Relaxed structures: K2Na2SSe

In K2Na2SSe, one S atom in 4 was replaced by As, Te or I. All runs used one cell of 24 atoms, in which the atoms and the lattice relaxed.

K2Na2SSe (P4mm), relaxed in r2SCAN (our DFT code):
{"group": "P4mm", "cell": {"a": 4.654, "c": 7.561}, "sites": [["K", "1a", 0, 0, 0.0017], ["K", "1b", 0.5, 0.5, 0.7091], ["Na", "2c", 0, 0.5, 0.3429], ["S", "1b", 0.5, 0.5, 0.1335], ["Se", "1a", 0, 0, 0.5699]]}

K2Na2SSe (P4mm), relaxed in SOGGA (VASP):
{"group": "P4mm", "cell": {"a": 4.605, "c": 7.549}, "sites": [["K", "1a", 0, 0, 0.0008], ["K", "1b", 0.5, 0.5, 0.7098], ["Na", "2c", 0, 0.5, 0.3428], ["S", "1b", 0.5, 0.5, 0.1306], ["Se", "1a", 0, 0, 0.5731]]}

K2Na2SSe (P4mm), relaxed in r2SCAN+rVV10 (our DFT code):
{"group": "P4mm", "cell": {"a": 4.621, "c": 7.521}, "sites": [["K", "1a", 0, 0, 0.7091], ["K", "1b", 0.5, 0.5, 0.0019], ["Na", "2c", 0, 0.5, 0.3428], ["S", "1a", 0, 0, 0.1324], ["Se", "1b", 0.5, 0.5, 0.5708]]}

K2Na2SSe (P4mm), relaxed in HSE12 (our DFT code):
{"group": "P4mm", "cell": {"a": 4.658, "c": 7.58}, "sites": [["K", "1a", 0, 0, 0.0012], ["K", "1b", 0.5, 0.5, 0.7095], ["Na", "2c", 0, 0.5, 0.3428], ["S", "1b", 0.5, 0.5, 0.1336], ["Se", "1a", 0, 0, 0.5701]]}

As substituting for S in K2Na2SSe (P4mm), 1 in 4, spin-polarized, relaxed in r2SCAN (our DFT code):
{"group": "I4mm", "cell": {"a": 9.353, "c": 15.367}, "sites": [["As", "2a", 0, 0, 0.1895], ["K", "2a", 0, 0, 0.4048], ["K", "2a", 0, 0, 0.8989], ["K", "4b", 0, 0.5, 0.3924], ["K", "8c", 0.246, 0.246, 0.7511], ["Na", "8d", 0, 0.2502, 0.5788], ["Na", "8d", 0, 0.2557, 0.0741], ["S", "2a", 0, 0, 0.683], ["S", "4b", 0, 0.5, 0.1821], ["Se", "8c", 0.2492, 0.2492, 0.4648]]}

As substituting for S in K2Na2SSe (P4mm), 1 in 4, spin-polarized, relaxed in PBEsol (our DFT code):
{"group": "I4mm", "cell": {"a": 9.282, "c": 15.327}, "sites": [["As", "2a", 0, 0, 0.1898], ["K", "2a", 0, 0, 0.4031], ["K", "2a", 0, 0, 0.8982], ["K", "4b", 0, 0.5, 0.392], ["K", "8c", 0.2459, 0.2459, 0.7514], ["Na", "8d", 0, 0.2501, 0.5788], ["Na", "8d", 0, 0.2562, 0.0748], ["S", "2a", 0, 0, 0.6842], ["S", "4b", 0, 0.5, 0.1836], ["Se", "8c", 0.2492, 0.2492, 0.4635]]}

As substituting for S in K2Na2SSe (P4mm), 1 in 4, spin-polarized, relaxed in SOGGA (VASP):
{"group": "I4mm", "cell": {"a": 9.261, "c": 15.308}, "sites": [["As", "2a", 0, 0, 0.1899], ["K", "2a", 0, 0, 0.4033], ["K", "2a", 0, 0, 0.8984], ["K", "4b", 0, 0.5, 0.3922], ["K", "8c", 0.2458, 0.2458, 0.7511], ["Na", "8d", 0, 0.2501, 0.5789], ["Na", "8d", 0, 0.2562, 0.0748], ["S", "2a", 0, 0, 0.6844], ["S", "4b", 0, 0.5, 0.1838], ["Se", "8c", 0.2491, 0.2491, 0.4633]]}

As substituting for S in K2Na2SSe (P4mm), 1 in 4, spin-polarized, relaxed in r2SCAN+rVV10 (our DFT code):
{"group": "I4mm", "cell": {"a": 9.284, "c": 15.283}, "sites": [["As", "2a", 0, 0, 0.1901], ["K", "2a", 0, 0, 0.4049], ["K", "2a", 0, 0, 0.8985], ["K", "4b", 0, 0.5, 0.3924], ["K", "8c", 0.2457, 0.2457, 0.7511], ["Na", "8d", 0, 0.2503, 0.5788], ["Na", "8d", 0, 0.2556, 0.0742], ["S", "2a", 0, 0, 0.6835], ["S", "4b", 0, 0.5, 0.1826], ["Se", "8c", 0.2492, 0.2492, 0.4643]]}

As substituting for S in K2Na2SSe (P4mm), 1 in 4, spin-polarized, relaxed in HSE12 (our DFT code):
{"group": "I4mm", "cell": {"a": 9.36, "c": 15.428}, "sites": [["As", "2a", 0, 0, 0.1898], ["K", "2a", 0, 0, 0.4044], ["K", "2a", 0, 0, 0.8993], ["K", "4b", 0, 0.5, 0.392], ["K", "8c", 0.2454, 0.2454, 0.7515], ["Na", "8d", 0, 0.2501, 0.5788], ["Na", "8d", 0, 0.2564, 0.0739], ["S", "2a", 0, 0, 0.683], ["S", "4b", 0, 0.5, 0.182], ["Se", "8c", 0.2492, 0.2492, 0.4647]]}

Te substituting for S in K2Na2SSe (P4mm), 1 in 4, relaxed in r2SCAN (our DFT code):
{"group": "I4mm", "cell": {"a": 9.441, "c": 15.319}, "sites": [["K", "2a", 0, 0, 0.4108], ["K", "2a", 0, 0, 0.9002], ["K", "4b", 0, 0.5, 0.391], ["K", "8c", 0.2435, 0.2435, 0.7507], ["Na", "8d", 0, 0.2509, 0.5788], ["Na", "8d", 0, 0.2617, 0.0733], ["S", "2a", 0, 0, 0.6816], ["S", "4b", 0, 0.5, 0.1812], ["Se", "8c", 0.2493, 0.2493, 0.4652], ["Te", "2a", 0, 0, 0.1913]]}

Te substituting for S in K2Na2SSe (P4mm), 1 in 4, relaxed in PBEsol (our DFT code):
{"group": "I4mm", "cell": {"a": 9.357, "c": 15.315}, "sites": [["K", "2a", 0, 0, 0.4094], ["K", "2a", 0, 0, 0.8996], ["K", "4b", 0, 0.5, 0.3905], ["K", "8c", 0.2436, 0.2436, 0.7513], ["Na", "8d", 0, 0.2507, 0.579], ["Na", "8d", 0, 0.2616, 0.0733], ["S", "2a", 0, 0, 0.6833], ["S", "4b", 0, 0.5, 0.1826], ["Se", "8c", 0.2491, 0.2491, 0.4638], ["Te", "2a", 0, 0, 0.1921]]}

Te substituting for S in K2Na2SSe (P4mm), 1 in 4, relaxed in SOGGA (VASP):
{"group": "I4mm", "cell": {"a": 9.336, "c": 15.292}, "sites": [["K", "2a", 0, 0, 0.4097], ["K", "2a", 0, 0, 0.9], ["K", "4b", 0, 0.5, 0.3908], ["K", "8c", 0.2434, 0.2434, 0.751], ["Na", "8d", 0, 0.2507, 0.5789], ["Na", "8d", 0, 0.2616, 0.0734], ["S", "2a", 0, 0, 0.6833], ["S", "4b", 0, 0.5, 0.1829], ["Se", "8c", 0.2492, 0.2492, 0.4636], ["Te", "2a", 0, 0, 0.1923]]}

Te substituting for S in K2Na2SSe (P4mm), 1 in 4, relaxed in r2SCAN+rVV10 (our DFT code):
{"group": "I4mm", "cell": {"a": 9.373, "c": 15.231}, "sites": [["K", "2a", 0, 0, 0.411], ["K", "2a", 0, 0, 0.8998], ["K", "4b", 0, 0.5, 0.391], ["K", "8c", 0.2432, 0.2432, 0.7506], ["Na", "8d", 0, 0.2509, 0.5788], ["Na", "8d", 0, 0.2615, 0.0733], ["S", "2a", 0, 0, 0.6821], ["S", "4b", 0, 0.5, 0.1818], ["Se", "8c", 0.2492, 0.2492, 0.4647], ["Te", "2a", 0, 0, 0.1919]]}

Te substituting for S in K2Na2SSe (P4mm), 1 in 4, relaxed in HSE12 (our DFT code):
{"group": "I4mm", "cell": {"a": 9.449, "c": 15.359}, "sites": [["K", "2a", 0, 0, 0.41], ["K", "2a", 0, 0, 0.9003], ["K", "4b", 0, 0.5, 0.3907], ["K", "8c", 0.2438, 0.2438, 0.7509], ["Na", "8d", 0, 0.2507, 0.579], ["Na", "8d", 0, 0.2621, 0.0734], ["S", "2a", 0, 0, 0.6818], ["S", "4b", 0, 0.5, 0.1811], ["Se", "8c", 0.2492, 0.2492, 0.4651], ["Te", "2a", 0, 0, 0.1909]]}

I substituting for S in K2Na2SSe (P4mm), 1 in 4, relaxed in r2SCAN (our DFT code):
{"group": "I4mm", "cell": {"a": 9.538, "c": 15.608}, "sites": [["I", "2a", 0, 0, 0.1913], ["K", "2a", 0, 0, 0.4144], ["K", "2a", 0, 0, 0.901], ["K", "4b", 0, 0.5, 0.3885], ["K", "8c", 0.2343, 0.2343, 0.7531], ["Na", "8d", 0, 0.2495, 0.5792], ["Na", "8d", 0, 0.2729, 0.0691], ["S", "2a", 0, 0, 0.6815], ["S", "4b", 0, 0.5, 0.1814], ["Se", "8c", 0.2497, 0.2497, 0.4667]]}

I substituting for S in K2Na2SSe (P4mm), 1 in 4, relaxed in PBEsol (our DFT code):
{"group": "I4mm", "cell": {"a": 9.456, "c": 15.582}, "sites": [["I", "2a", 0, 0, 0.1926], ["K", "2a", 0, 0, 0.4131], ["K", "2a", 0, 0, 0.9011], ["K", "4b", 0, 0.5, 0.3882], ["K", "8c", 0.2341, 0.2341, 0.7535], ["Na", "8d", 0, 0.2493, 0.5793], ["Na", "8d", 0, 0.2727, 0.0691], ["S", "2a", 0, 0, 0.6836], ["S", "4b", 0, 0.5, 0.1829], ["Se", "8c", 0.2495, 0.2495, 0.465]]}

I substituting for S in K2Na2SSe (P4mm), 1 in 4, relaxed in SOGGA (VASP):
{"group": "I4mm", "cell": {"a": 9.43, "c": 15.569}, "sites": [["I", "2a", 0, 0, 0.1925], ["K", "2a", 0, 0, 0.4132], ["K", "2a", 0, 0, 0.901], ["K", "4b", 0, 0.5, 0.3886], ["K", "8c", 0.2341, 0.2341, 0.7532], ["Na", "8d", 0, 0.2493, 0.5793], ["Na", "8d", 0, 0.2724, 0.0693], ["S", "2a", 0, 0, 0.6836], ["S", "4b", 0, 0.5, 0.1832], ["Se", "8c", 0.2495, 0.2495, 0.4647]]}

I substituting for S in K2Na2SSe (P4mm), 1 in 4, relaxed in r2SCAN+rVV10 (our DFT code):
{"group": "I4mm", "cell": {"a": 9.462, "c": 15.529}, "sites": [["I", "2a", 0, 0, 0.1919], ["K", "2a", 0, 0, 0.4143], ["K", "2a", 0, 0, 0.9001], ["K", "4b", 0, 0.5, 0.3889], ["K", "8c", 0.2347, 0.2347, 0.753], ["Na", "8d", 0, 0.2496, 0.5792], ["Na", "8d", 0, 0.2721, 0.0693], ["S", "2a", 0, 0, 0.6819], ["S", "4b", 0, 0.5, 0.1821], ["Se", "8c", 0.2496, 0.2496, 0.4661]]}
